Relaxed structures: MoSn3S8

The amount of Br in MoSn3S8 was varied, by putting it in place of one S atom (next to 3 Sn) in cells of 24 and 12 atoms. In each cell the atoms and the lattice relaxed.

Br substituting for S (next to 3 Sn) in MoSn3S8 (R-3m), 6.25% Br, relaxed in PBE (VASP):
{"group": "R3m", "cell": {"a": 7.595, "c": 35.626}, "sites": [["Br", "3a", 0, 0, 0.6342], ["Mo", "3a", 0, 0, 0.5023], ["Mo", "3a", 0, 0, 0.9965], ["S", "3a", 0, 0, 0.1253], ["S", "3a", 0, 0, 0.376], ["S", "3a", 0, 0, 0.8711], ["S", "9b", 0.0296, 0.5148, 0.6291], ["S", "9b", 0.0307, 0.5154, 0.1265], ["S", "9b", 0.1815, 0.363, 0.2043], ["S", "9b", 0.1824, 0.3648, 0.7072], ["Sn", "9b", 0.0016, 0.5008, 0.7502], ["Sn", "9b", 0.1731, 0.3462, 0.5809]]}

Br substituting for S (next to 3 Sn) in MoSn3S8 (R-3m), 12.5% Br, relaxed in PBE (VASP):
{"group": "R3m", "cell": {"a": 7.721, "c": 17.642}, "sites": [["Br", "3a", 0, 0, 0.2665], ["Mo", "3a", 0, 0, 0.9996], ["S", "3a", 0, 0, 0.7434], ["S", "9b", 0.0368, 0.5184, 0.7464], ["S", "9b", 0.1844, 0.3689, 0.5882], ["Sn", "9b", 0.015, 0.5075, 0.4956]]}
